Tetragonal VPd2Ag from first principles

VPd2Ag was built from VPd2Au (P4/mmm) by replacing Au by Ag.

Method
We optimised the atoms and lattice with plane-wave PBEsol in our DFT code, keeping the symmetry. For comparison we relaxed it with the hybrid HSE06 (our DFT code).

Computing times, on virtual CPUs of a shared AMD EPYC server
Method | k-points | One run
PBEsol (our DFT code) | 14×14×5 | 23 s on 1 CPU
r2SCAN (our DFT code) | 14×14×5 | 34 s on 1 CPU
mBEEF (VASP) | 14×14×5 | not given
HSE06 (our DFT code) | 11×11×4 | 28 s on 4 CPUs
One run is the wall time to compute the 4-atom cell from scratch, at fixed geometry with those k-points, plus any analysis of its bands, orbitals and charges, which differs between methods.

The plasma energy is the unscreened one, from the bands' slopes on the Fermi surface, which was sampled on a fine grid of its own, and not on the k-mesh. It is not the plasmon's energy, which is shifted by transitions between bands. Among metals that have been measured, Drude fits to optical data mostly come within 10% of such values for simple and noble metals. They are up to about 40% lower for transition metals and their compounds, and lower still for strongly correlated ones. The mean over directions is a root mean square. The resistivity is only the part that phonons cause in a perfect, ordered crystal, by the Boltzmann equation with harmonic phonons and no thermal expansion. In tests, half of 74 compounds measured 1.1 to 2 times r2SCAN's value, or 1.2 to 2.1 times PBEsol's, in part from their defects. A quarter measured more, carbides often several times as much, and a few about a third less than was computed. The mean over directions is the inverse of the mean conductivity, and is near a polycrystal's value. HSE06 tends to make a metal's bands too wide and its moments too large, so a GGA is often nearer to measurement.

Structure
The crystal is tetragonal (P4/mmm). Its primitive cell in fractional coordinates:
a, b, c = 2.751, 2.751, 7.713 Å; α, β, γ = 90°, 90°, 90°
V 0 0 0
Pd 0.5 0.5 0.2287
Pd 0.5 0.5 0.7713
Ag 0 0 0.5

Properties
Formation energy (eV/atom): PBEsol gives −0.185, HSE06 gives −0.197
Volume per atom (Å³): PBEsol gives 14.60, HSE06 gives 14.99
Resistivity from phonons at 300 K (mean over directions), in μΩ cm: PBEsol gives 20.6
Drude plasma energy (mean over directions), in eV: PBEsol gives 5.66

It has no band gap in PBEsol, and the states at the Fermi level are mainly V d and Pd d. It has none in HSE06 either. BLYP in the program Quantum ESPRESSO disagrees on the volume per atom, giving 16.34 Å³.

Stability
At 0 K, PBEsol finds no imaginary vibration in a supercell of 200 atoms, though r2SCAN in our DFT code finds an imaginary vibration in a supercell of 288 atoms, which may only come from too few k-points.